Relaxed structures: SnWO5

Hydrostatic pressure was applied to SnWO5. The atoms and the lattice relaxed at each pressure.

SnWO5 (I4mm), at 9 GPa, relaxed in PBE (VASP):
{"group": "I4mm", "cell": {"a": 5.307, "c": 8.73}, "sites": [["O", "2a", 0, 0, 0.9953], ["O", "8c", 0.2411, 0.2411, 0.7477], ["Sn", "2a", 0, 0, 0.2209], ["W", "2a", 0, 0, 0.7932]]}
